Hexagonal Cd3Y3PtCu2 from first principles

This crystal was modelled from Mg3Y3PtCu2 (P-62m) by replacing Mg by Cd.

The geometry is from r2SCAN (VASP, 500 eV cutoff) under symmetry constraints. Values from PBEsol (GPAW) and the machine-learned potential PET-OMat-S follow a separate relaxation.

Computing times, on virtual CPUs of a shared Intel Xeon server
Method | k-points | One run
r2SCAN (VASP) | 5×5×8 | not given
PBEsol (GPAW) | 5×5×8 | 2.1 min on 2 CPUs
rSCAN (GPAW) | 5×5×8 | 8.3 min on 8 CPUs
MS-B86bl (VASP) | 5×5×8 | not given
PET-OMat-S | n/a | under 1 s on 1 CPU
One run is the wall time to compute the 9-atom cell from scratch, at fixed geometry with those k-points, plus any analysis of its bands, orbitals and charges, which differs between methods.

Optical values are for the mean permittivity over polarisations, from direct transitions, broadened by 0.1 eV or more, and lack excitons, local fields and phonons. They have a k-mesh of their own (8×8×12), which can leave them a few per cent off. Free electrons have Gaussian fillings of 0.2 eV here, and an assumed damping of 0.1 eV. In tests on known metals, the reflectance of orange or red light was typically 5 points off, but up to 30 in coloured ones such as copper and gold. In tests on known crystals, the index and extinction at 193 nm were typically 0.1 off, and at times 0.6. The density of states is a broadened average over interpolated bands, and can be 20% or more from the value at the Fermi level itself.

The crystal is hexagonal (P-62m). Its primitive cell in extended XYZ format, in Å:
9
Lattice="7.4018 0 0 -3.7009 6.4102 0 0 0 4.047" pbc="T T T"
Cd -0.97 1.68 2.024
Cd 1.94 0 2.024
Cd 2.731 4.73 2.024
Cu 3.701 2.137 2.024
Cu 0 4.273 2.024
Y -2.224 3.852 0
Y 4.448 0 0
Y 1.477 2.558 0
Pt 0 0 0

At 0 K, PET-OMat-S finds no imaginary vibration in a supercell of 18 atoms.

Formation energy (eV/atom): r2SCAN gives −0.496, PBEsol gives −0.471, PET-OMat-S gives −0.472
Volume per atom (Å³): r2SCAN gives 21.34, PBEsol gives 20.53, PET-OMat-S gives 21.65
Reflectance at 589 nm (%): r2SCAN gives 58.5, PBEsol gives 57.6
Refractive index at 589 nm: r2SCAN gives 2.26, PBEsol gives 2.30
Extinction coefficient at 193 nm: r2SCAN gives 1.71, PBEsol gives 1.69
Bulk modulus (GPa): PET-OMat-S gives 77
Density of states within 0.4 eV of E_F (states/eV per atom): r2SCAN gives 0.76, PBEsol gives 0.79

It has no band gap in r2SCAN.